Hexagonal ScRe6Ge6 from first principles

ScRe6Ge6 was modelled from ScMn6Ge6 (P6/mmm) by replacing Mn by Re.

Structure relaxed by PBE in the program VASP. Also run on that structure: r2SCAN (GPAW). Relaxed separately: the machine-learned potential MACE-MPA-0.

Computing times, on virtual CPUs of a shared server
Method | k-points | One run
PBE (VASP) | 7×7×4 | not given
r2SCAN (GPAW) | 7×7×4 | 5.1 min on 8 CPUs
MACE-MPA-0 | n/a | under 1 s on 1 CPU
One run is the wall time to compute the 13-atom cell from scratch, at fixed geometry with those k-points, plus any analysis of its bands, orbitals and charges, which differs between methods.

A machine-learned potential finds that this structure, once disturbed, distorts and gains at least 8 meV per atom. The density of states is a broadened average over interpolated bands, and can be 20% or more from the value at the Fermi level itself.

The crystal is hexagonal (P6/mmm). Its primitive cell in POSCAR format:
ScRe6Ge6
1.0
4.6343 2.6756 0
-4.6343 2.6756 0
0 0 8.517
Sc Re Ge
1 6 6
Direct
0 0 0.5
0.5 0.5 0.2505
0 0.5 0.2505
0.5 0 0.7495
0.5 0.5 0.7495
0 0.5 0.7495
0.5 0 0.2505
0 0 0.8479
0.3333 0.6667 0.5
0.6667 0.3333 0.5
0.3333 0.6667 0
0.6667 0.3333 0
0 0 0.1521

At 0 K, local-orbital LDA in the program SIESTA finds no imaginary vibration at the zone centre, though MACE-MPA-0 finds it unstable, with imaginary vibration at the zone centre (down to 52i cm⁻¹). In PBE it is unstable against its elements.

Formation energy (eV/atom): PBE gives 0.122, MACE-MPA-0 gives 0.077
Volume per atom (Å³): PBE gives 16.25, MACE-MPA-0 gives 15.99
Bulk modulus (GPa): MACE-MPA-0 gives 210
Density of states within 0.4 eV of E_F (states/eV per atom): PBE gives 0.79, r2SCAN gives 0.72
Highest phonon at Γ (cm⁻¹): MACE-MPA-0 gives 273

It has no band gap in PBE, and the states at the Fermi level are mainly Re d.